Relaxed structures: Hf4O

The outermost plane of Hf on both faces of a (010) film of Hf4O was replaced by Ti, Zr or Sn. The film has 25 atoms in its cell. They relaxed, at the in-plane lattice that an earlier step gave it.

A (010) film of Hf4O, about 14 Å thick, relaxed in PBEsol:
25
Lattice="5.96 0 0 -2.5537 5.3852 0 0 0 25.9729" pbc="T T F"
Hf 4.948 0.047 6.665
Hf 0.23 3.202 6.746
O 0.435 5.333 7.335
Hf 2.878 2.217 7.991
Hf -1.388 4.923 8.467
Hf -0.294 2.063 9.258
Hf 1.494 4.702 9.32
O 0.009 0.041 10.235
Hf 2.01 0.81 11.066
Hf 3.702 3.433 11.153
Hf 4.983 0.748 12.058
Hf 0.707 3.449 12.096
O -1.241 2.749 12.986
Hf 2.798 2.13 13.915
Hf -1.444 4.809 13.877
Hf -0.187 2.123 14.82
Hf 1.574 4.856 14.907
O 1.737 2.718 15.738
Hf 1.906 0.672 16.653
Hf 3.693 3.311 16.715
Hf 0.786 3.548 17.506
Hf 5.027 0.858 17.982
O 0.375 5.37 18.638
Hf -1.462 4.273 19.227
Hf 2.179 1.799 19.308

A (010) film of Hf4O, about 14 Å thick, relaxed in r2SCAN:
25
Lattice="5.96 0 0 -2.5537 5.3852 0 0 0 25.9729" pbc="T T F"
Hf 2.4 5.256 6.502
Hf 0.165 3.1 6.672
O 0.478 5.297 7.25
Hf 2.934 2.239 7.842
Hf -1.389 4.939 8.378
Hf 1.508 4.726 9.242
Hf -0.277 2.119 9.277
O 0.029 0.057 10.172
Hf 2.04 0.816 11.028
Hf 3.712 3.454 11.13
Hf 5.003 0.765 12.047
Hf 0.723 3.463 12.086
O -1.228 2.769 12.986
Hf 2.804 2.155 13.926
Hf -1.437 4.83 13.887
Hf -0.173 2.142 14.843
Hf 1.567 4.886 14.945
O 1.742 2.743 15.801
Hf 1.921 0.696 16.731
Hf 3.737 3.35 16.696
Hf 0.801 3.554 17.595
Hf 5.023 0.918 18.131
O 2.878 0.009 18.723
Hf -1.526 4.17 19.301
Hf 2.017 1.728 19.471

A (010) film of Hf4O, about 14 Å thick, with Ti for the outermost Hf, spin-polarized, relaxed in PBEsol:
25
Lattice="5.96 0 0 -2.5537 5.3852 0 0 0 25.6413" pbc="T T F"
Ti 4.829 0.551 6.707
Ti 0.573 3.364 6.719
O 0.402 5.336 7.198
Hf 2.751 2.063 8.08
Hf -1.477 4.814 8.205
Hf -0.285 2.038 9.068
Hf 1.46 4.73 9.172
O 5.954 0.001 10.046
Hf 1.953 0.733 10.9
Hf 3.684 3.391 10.963
Hf 4.952 0.699 11.891
Hf 0.695 3.396 11.939
O -1.27 2.703 12.821
Hf -1.487 4.776 13.703
Hf 2.767 2.081 13.75
Hf -0.218 2.089 14.678
Hf 1.528 4.771 14.741
O 1.707 2.688 15.595
Hf 1.945 0.653 16.469
Hf 3.667 3.309 16.574
Hf 0.726 3.421 17.437
Hf 4.942 0.677 17.561
O 0.392 5.342 18.444
Ti 2.685 1.907 18.935
Ti -1.463 4.651 18.922

A (010) film of Hf4O, about 14 Å thick, with Ti for the outermost Hf, spin-polarized, relaxed in r2SCAN (doubtful):
25
Lattice="5.96 0 0 -2.5537 5.3852 0 0 0 25.6413" pbc="T T F"
Ti 4.886 0.59 6.57
Ti 0.563 3.304 6.595
O 0.415 5.324 7.14
Hf 2.753 2.05 8.012
Hf -1.466 4.803 8.149
Hf -0.279 2.053 9.051
Hf 1.474 4.748 9.082
O -2.55 5.381 9.999
Hf 1.963 0.712 10.884
Hf 3.68 3.386 10.945
Hf 4.954 0.694 11.877
Hf 0.691 3.389 11.925
O -1.273 2.699 12.821
Hf -1.491 4.769 13.716
Hf 2.762 2.081 13.764
Hf -0.22 2.083 14.697
Hf 1.506 4.772 14.757
O 1.697 2.694 15.642
Hf 1.955 0.673 16.559
Hf 3.678 3.321 16.591
Hf 0.711 3.426 17.492
Hf 4.93 0.673 17.63
O 0.376 5.349 18.501
Ti -1.513 4.617 19.046
Ti 2.696 1.975 19.071

A (010) film of Hf4O, about 14 Å thick, with Zr for the outermost Hf, relaxed in PBEsol:
25
Lattice="5.96 0 0 -2.5537 5.3852 0 0 0 25.6413" pbc="T T F"
Zr 2.379 5.206 6.371
Zr 0.252 3.168 6.587
O 0.46 5.347 7.224
Hf 2.883 2.204 7.867
Hf -1.398 4.941 8.263
Hf 1.518 4.732 9.13
Hf -0.244 2.12 9.153
O 0.023 0.055 10.054
Hf 2.019 0.805 10.907
Hf 3.706 3.45 10.983
Hf 4.991 0.763 11.894
Hf 0.717 3.459 11.932
O -1.232 2.764 12.821
Hf 2.808 2.144 13.747
Hf -1.439 4.823 13.709
Hf -0.174 2.134 14.658
Hf 1.565 4.862 14.734
O 1.742 2.737 15.588
Hf 1.921 0.707 16.511
Hf 3.723 3.381 16.489
Hf 0.806 3.546 17.379
Hf 5.013 0.857 17.774
O 2.931 0.014 18.417
Zr -1.503 4.278 19.054
Zr 1.981 1.688 19.27

A (010) film of Hf4O, about 14 Å thick, with Zr for the outermost Hf, relaxed in r2SCAN:
25
Lattice="5.96 0 0 -2.5537 5.3852 0 0 0 25.6413" pbc="T T F"
Zr 2.384 5.139 6.242
Zr 0.225 3.126 6.503
O 0.478 5.337 7.156
Hf 2.895 2.19 7.781
Hf -1.409 4.944 8.18
Hf -0.243 2.144 9.129
Hf 1.521 4.743 9.061
O 0.034 0.065 9.998
Hf 2.034 0.809 10.865
Hf 3.716 3.463 10.959
Hf 5.005 0.772 11.878
Hf 0.734 3.466 11.929
O -1.225 2.775 12.821
Hf -1.44 4.841 13.712
Hf 2.81 2.161 13.763
Hf -0.166 2.149 14.682
Hf 1.563 4.877 14.777
O 1.747 2.751 15.644
Hf 3.745 3.392 16.512
Hf 1.931 0.714 16.58
Hf 0.814 3.538 17.462
Hf 4.996 0.862 17.86
O 2.914 0.027 18.485
Zr -1.529 4.235 19.139
Zr 1.918 1.664 19.399

A (010) film of Hf4O, about 14 Å thick, with Sn for the outermost Hf, relaxed in PBEsol:
25
Lattice="5.96 0 0 -2.5537 5.3852 0 0 0 25.6413" pbc="T T F"
Sn 2.296 4.613 6.042
Sn -0.021 2.335 6.471
O 3.033 0.291 7.325
Hf 2.903 2.256 8.012
Hf -1.352 4.987 8.106
Hf 1.578 5.02 9.034
Hf -0.103 2.302 9.316
O 0.109 0.158 9.957
Hf 2.081 0.796 10.894
Hf 3.75 3.532 10.928
Hf 5.061 0.845 11.912
Hf 0.787 3.508 11.975
O -1.182 2.843 12.821
Hf 2.851 2.243 13.729
Hf -1.425 4.907 13.666
Hf -0.118 2.209 14.714
Hf 1.531 4.914 14.747
O 1.799 2.859 15.684
Hf 3.827 3.586 16.325
Hf 2.156 0.884 16.607
Hf 0.828 3.607 17.536
Hf 5.052 0.897 17.63
O 3.22 0.173 18.316
Sn 3.822 3.674 19.17
Sn 1.481 1.359 19.6

A (010) film of Hf4O, about 14 Å thick, with Sn for the outermost Hf, relaxed in r2SCAN:
25
Lattice="5.96 0 0 -2.5537 5.3852 0 0 0 25.6413" pbc="T T F"
Sn 2.232 4.627 5.913
Sn -0.067 2.244 6.424
O 3.061 0.282 7.227
Hf 2.921 2.272 7.897
Hf -1.327 4.986 8.03
Hf 1.6 5.059 8.959
Hf -0.07 2.335 9.286
O 0.123 0.169 9.899
Hf 2.093 0.777 10.849
Hf 3.741 3.523 10.884
Hf 5.07 0.847 11.896
Hf 0.791 3.498 11.988
O -1.186 2.836 12.821
Hf 2.85 2.251 13.746
Hf -1.435 4.906 13.654
Hf -0.123 2.197 14.758
Hf 1.509 4.917 14.792
O 1.803 2.876 15.742
Hf 3.843 3.63 16.356
Hf 2.182 0.921 16.682
Hf 0.817 3.63 17.611
Hf 5.058 0.92 17.744
O 3.2 0.194 18.415
Sn 3.76 3.594 19.218
Sn 1.521 1.307 19.728
